Relaxed structures: SiGe

The amount of In in SiGe was varied, by putting it in place of one Si atom in cells of 36, 16 and 8 atoms. In each cell the atoms and the lattice relaxed.

In substituting for Si in SiGe (P63mc), 5.56% In, relaxed in LDA (VASP):
{"group": "R3m", "cell": {"a": 11.683, "c": 19.289}, "sites": [["Ge", "3a", 0, 0, 0.0555], ["Ge", "3a", 0, 0, 0.3893], ["Ge", "3a", 0, 0, 0.73], ["Ge", "9b", 0.2164, 0.4328, 0.2183], ["Ge", "9b", 0.221, 0.4421, 0.557], ["Ge", "9b", 0.2218, 0.4436, 0.8889], ["Ge", "18c", 0.0016, 0.3347, 0.388], ["In", "3a", 0, 0, 0.5987], ["Si", "3a", 0, 0, 0.2642], ["Si", "3a", 0, 0, 0.9305], ["Si", "9b", 0.2208, 0.4416, 0.0956], ["Si", "9b", 0.2217, 0.4435, 0.4331], ["Si", "9b", 0.2221, 0.4441, 0.7639], ["Si", "18c", 0.0007, 0.3322, 0.2638]]}

In substituting for Si in SiGe (P63mc), 5.56% In, relaxed in optB88-vdW (CP2K):
{"group": "R3m", "cell": {"a": 11.923, "c": 19.716}, "sites": [["Ge", "3a", 0, 0, 0.0555], ["Ge", "3a", 0, 0, 0.3895], ["Ge", "3a", 0, 0, 0.7304], ["Ge", "9b", 0.216, 0.432, 0.2183], ["Ge", "9b", 0.2209, 0.4418, 0.5569], ["Ge", "9b", 0.2217, 0.4435, 0.8889], ["Ge", "18c", 0.0015, 0.3346, 0.388], ["In", "3a", 0, 0, 0.5987], ["Si", "3a", 0, 0, 0.2643], ["Si", "3a", 0, 0, 0.9306], ["Si", "9b", 0.2206, 0.4412, 0.0957], ["Si", "9b", 0.2217, 0.4435, 0.4332], ["Si", "9b", 0.222, 0.4441, 0.7639], ["Si", "18c", 0.0006, 0.332, 0.2637]]}

In substituting for Si in SiGe (P63mc), 12.5% In, relaxed in LDA (VASP):
16
Lattice="-3.8984 0.0056 -6.5324 3.8984 0.0056 -6.5324 3.8984 -6.7535 0.006" pbc="T T T"
Si 1.949 -1.133 -10.69
Si 3.912 -4.473 -10.633
Ge 1.949 -5.605 -9.795
Ge 0.03 -2.241 -9.765
In 5.848 -5.658 -7.41
Si 1.949 -5.599 -7.356
Si 0.024 -2.237 -7.356
Si 3.875 -2.237 -7.356
Ge -1.949 -1.128 -6.565
Ge 0.073 -4.429 -6.472
Ge 3.825 -4.429 -6.472
Ge 1.949 -1.239 -6.391
Si 3.885 -4.479 -4.101
Si 1.949 -1.152 -4.013
Ge 1.949 -5.649 -3.397
Ge -0.03 -2.246 -3.232

In substituting for Si in SiGe (P63mc), 12.5% In, relaxed in optB88-vdW (CP2K):
16
Lattice="-3.987 0.0064 -6.6799 3.987 0.0064 -6.6799 3.987 -6.9035 0.0069" pbc="T T T"
Si 4.005 -4.572 -10.875
Si 1.994 -1.156 -10.928
Ge 1.994 -5.729 -10.021
Ge 0.028 -2.291 -9.984
In 5.981 -5.778 -7.581
Si 1.994 -5.72 -7.52
Si 0.026 -2.287 -7.518
Si 3.962 -2.287 -7.518
Ge -1.994 -1.154 -6.709
Ge 0.079 -4.524 -6.615
Ge 3.908 -4.524 -6.615
Ge 1.994 -1.267 -6.536
Si 3.97 -4.578 -4.196
Si 1.994 -1.181 -4.104
Ge 1.994 -5.774 -3.48
Ge -0.028 -2.297 -3.304

In substituting for Si in SiGe (P63mc), 25% In, relaxed in LDA (VASP):
8
Lattice="3.8924 0 0 -1.9462 3.3709 0 0 0 13.4768" pbc="T T T"
Si 0 2.247 2.354
Ge 1.946 1.124 3.152
In 1.946 1.124 5.735
Ge 0 2.247 7.064
Si 0 2.247 9.416
Ge 1.946 1.124 10.232
Si 1.946 1.124 12.63
Ge 0 2.247 13.431

In substituting for Si in SiGe (P63mc), 25% In, relaxed in optB88-vdW (CP2K):
8
Lattice="3.9824 0 0 -1.9912 3.4489 0 0 0 13.8275" pbc="T T T"
Si 0 2.299 2.399
Ge 1.991 1.15 3.212
In 1.991 1.15 5.88
Ge 0 2.299 7.271
Si 0 2.299 9.677
Ge 1.991 1.15 10.509
Si 1.991 1.15 12.958
Ge 0 2.299 13.775
